Relaxed structures: CaMgPd2Si2

In CaMgPd2Si2, every Pd atom was replaced by Co, Rh or Au. Each began in the structure of CaMgPd2Si2, and the atoms and the lattice relaxed within its symmetry.

CaMgCo2Si2 (P-3m1), spin-polarized, relaxed in PBEsol (VASP):
{"group": "P-3m1", "cell": {"a": 4.024, "c": 6.744}, "sites": [["Ca", "1a", 0, 0, 0], ["Co", "2d", "1/3", "2/3", 0.3635], ["Mg", "1b", 0, 0, 0.5], ["Si", "2d", "1/3", "2/3", 0.7058]]}

CaMgRh2Si2 (P-3m1), relaxed in PBEsol (VASP):
{"group": "P-3m1", "cell": {"a": 4.188, "c": 6.795}, "sites": [["Ca", "1a", 0, 0, 0], ["Mg", "1b", 0, 0, 0.5], ["Rh", "2d", "1/3", "2/3", 0.3589], ["Si", "2d", "1/3", "2/3", 0.716]]}

CaMgAu2Si2 (P-3m1), relaxed in PBEsol (VASP):
{"group": "P-3m1", "cell": {"a": 4.3, "c": 6.987}, "sites": [["Au", "2d", "1/3", "2/3", 0.2994], ["Ca", "1a", 0, 0, 0], ["Mg", "1b", 0, 0, 0.5], ["Si", "2d", "1/3", "2/3", 0.7256]]}

CaMgAu2Si2 (P-3m1), held on the lattice of CaMgPd2Si2, relaxed in r2SCAN (VASP):
{"group": "P-3m1", "cell": {"a": 4.236, "c": 7.037}, "sites": [["Au", "2d", "1/3", "2/3", 0.2979], ["Ca", "1a", 0, 0, 0], ["Mg", "1b", 0, 0, 0.5], ["Si", "2d", "1/3", "2/3", 0.7262]]}

CaMgAu2Si2 (P-3m1), held on the lattice of CaMgPd2Si2, relaxed in PBEsol (VASP):
{"group": "P-3m1", "cell": {"a": 4.225, "c": 6.927}, "sites": [["Au", "2d", "1/3", "2/3", 0.2972], ["Ca", "1a", 0, 0, 0], ["Mg", "1b", 0, 0, 0.5], ["Si", "2d", "1/3", "2/3", 0.7287]]}
